AgCu2FeF7 (C2/c)

The starting structure is that of NaCu3F7 (C2/c), with the Cu on one of its sites replaced by Fe, and Na replaced by Ag.

VASP relaxed the atoms and the lattice in PBE+U, with PBE PAW potentials (F, Fe_pv, Cu, Ag), a 520 eV cutoff, Gaussian smearing of 0.05 eV, U = 5.3 eV on Fe d and 4×4×4 k-points along the computed cell's own vectors. r2SCAN was run once at that geometry, with no U, from the same starting spins. The spins are collinear and spin–orbit coupling is left out, so no moment has an orbital part. An atom's moment is the part within a sphere round it, so the atoms' moments needn't add up to the cell's. In a test, such moments on V to Ni lay typically 0.2 to 0.4 μB from measured ordered moments. In a test, a search of spin orders like the one below ended with antiparallel spins for three in four known antiferromagnets, and with parallel ones for seven in eight ferromagnets.

Computing times, on virtual CPUs of a shared Intel Xeon server
Method | k-points | Work | Runs | Total CPU time
PBE+U (VASP) | 4×4×4 | 1 cell of 22 atoms, relaxed | 12 | 40 h
r2SCAN (VASP) | 4×4×4 | 1 cell of 22 atoms, fixed geometry | 1 | 5 h
A total includes any relaxation, mostly from another method's geometry, and further runs for band edges, spin states, other properties or references, whose cells and meshes can differ.

A machine-learned potential finds that the relaxed structure, once disturbed, distorts and gains about 12 meV per atom or more. The PBE+U formation energy is against the pure elements, each relaxed by the same method but with no U on Fe. It includes the fitted corrections of Wang et al. (2021) that the Materials Project uses: −0.462 eV for each F and −2.256 eV for each Fe. In a test on known compounds, such values lay typically 0.05 eV per atom from measured enthalpies, and over 0.18 in one case of ten. It doesn't show whether the crystal is stable against other compounds.

Property | Method and value
Net spin moment of the 22-atom cell | PBE+U gives 0.00 μB, r2SCAN gives 0.00 μB
Formation energy | PBE+U gives −1.892 eV/atom
Volume | PBE+U gives 13.38 Å³ per atom

In PBE+U the state given has antiparallel spins that cancel, and a gap at the computed k-points. Its spins started with sizes of 5 μB on Fe and 1 μB on Cu. The crystal was first relaxed from a start with parallel spins, and two other patterns of signs were then tried at that geometry. The lower lay 25 meV per atom of Cu or Fe below the first state, so it was relaxed in its turn and is the one given. The first had parallel spins, with a net moment of 12.00 μB for this cell. An order that wasn't tried may lie lower. The relaxation kept the symmetry of the atoms and their starting spins. Any distortions of under 0.02 Å were then averaged out.

The crystal is monoclinic (C2/c). Its 22-atom cell in JSON:
{"lattice_angstrom": [[6.3611, -3.8951, 0.0586], [6.3611, 3.8951, 0.0586], [-3.6602, 0.0, 5.9065]], "species": ["F", "F", "F", "F", "F", "F", "F", "F", "F", "F", "F", "F", "F", "F", "Fe", "Fe", "Cu", "Cu", "Cu", "Cu", "Ag", "Ag"], "fractional": [[0.9042, 0.0958, 0.25], [0.0958, 0.9042, 0.75], [0.3728, 0.3074, 0.093], [0.6926, 0.6272, 0.407], [0.6272, 0.6926, 0.907], [0.3074, 0.3728, 0.593], [0.3556, 0.9627, 0.1835], [0.0373, 0.6444, 0.3165], [0.0605, 0.6992, 0.9436], [0.3008, 0.9395, 0.5564], [0.9395, 0.3008, 0.0564], [0.6992, 0.0605, 0.4436], [0.9627, 0.3556, 0.6835], [0.6444, 0.0373, 0.8165], [0.0, 0.5, 0.5], [0.5, 0.0, 0.0], [0.5, 0.0, 0.5], [0.0, 0.5, 0.0], [0.0, 0.0, 0.5], [0.0, 0.0, 0.0], [0.5, 0.5, 0.0], [0.5, 0.5, 0.5]]}

Spin moments in μB, in the same order of atoms:
PBE+U: 0.00 0.00 −0.03 0.03 −0.03 0.03 −0.08 0.08 0.00 0.00 0.00 0.00 0.08 −0.08 3.79 −3.79 −0.62 0.62 0.63 −0.63 0.00 0.00
r2SCAN: 0.00 0.00 −0.06 0.06 −0.06 0.06 −0.08 0.08 0.00 0.00 0.00 0.00 0.08 −0.08 3.80 −3.79 −0.67 0.66 0.73 −0.73 0.00 0.00